Monoclinic BaCaMg4Sb2Bi2 from first principles

This crystal was modelled from BaMg2SbBi (P3m1) by replacing 50% of the Ba by Ca in an ordered pattern.

Method
r2SCAN: meta-GGA DFT (our DFT code), gave the structure
HSE06: hybrid DFT (our DFT code), at the r2SCAN geometry
PBEsol: plane-wave DFT (our DFT code), relaxed for itself

Computing times, on virtual CPUs of a shared AMD EPYC server
Method | k-points | One run
r2SCAN (our DFT code) | 5×5×5 | 3.5 min on 1 CPU
PBEsol (our DFT code) | 5×5×5 | 1.9 min on 1 CPU
r2SCAN+D3(BJ) (our DFT code) | 5×5×5 | 2 min on 1 CPU
mTASK (VASP) | 5×5×5 | not given
B1WC (VASP) | 3×3×3 | not given
HSE06 (our DFT code) | 3×3×3 | 83 s on 2 CPUs
One run is the wall time to compute the 10-atom cell from scratch, at fixed geometry with those k-points, plus any analysis of its bands, orbitals and charges, which differs between methods.

Spin-orbit coupling is left out of the properties listed below, though the crystal holds Bi and Sb.

Structure
data_BaCaMg4Sb2Bi2
_symmetry_space_group_name_H-M 'Cm'
_symmetry_Int_Tables_number 8
_cell_length_a 17.939
_cell_length_b 4.788
_cell_length_c 8.252
_cell_angle_alpha 90
_cell_angle_beta 117.35
_cell_angle_gamma 90
loop_
_atom_site_label
_atom_site_fract_x
_atom_site_fract_y
_atom_site_fract_z
Mg1 0.1829 0 0.517
Mg2 0.6846 0 0.0165
Mg3 0.8109 0 0.4765
Mg4 0.3073 0 0.976
Sb1 0.6274 0 0.2871
Sb2 0.1268 0 0.802
Ca1 0.0009 0 0.0005
Ba1 0.499 0 0.4988
Bi1 0.3705 0 0.7121
Bi2 0.8699 0 0.1939

Properties
Property | r2SCAN | HSE06 | PBEsol
Band gap (eV) | 1.15 | 1.28 | 0.73
Formation energy (eV/atom) | −0.820 | n/a | −0.667
Volume per atom (Å³) | 31.48 | n/a | 30.66
Mean static permittivity | 16.5 | n/a | n/a

In r2SCAN the gap is indirect; the valence edge is mainly Bi p and Sb p. mTASK in the program VASP disagrees on the band gap, giving 2.03 eV.

Stability
At 0 K, r2SCAN finds no imaginary vibration at the zone centre. Its r2SCAN energy of mixing from BaMg2SbBi and CaMg2SbBi in the P3m1 structure is +16 meV/atom.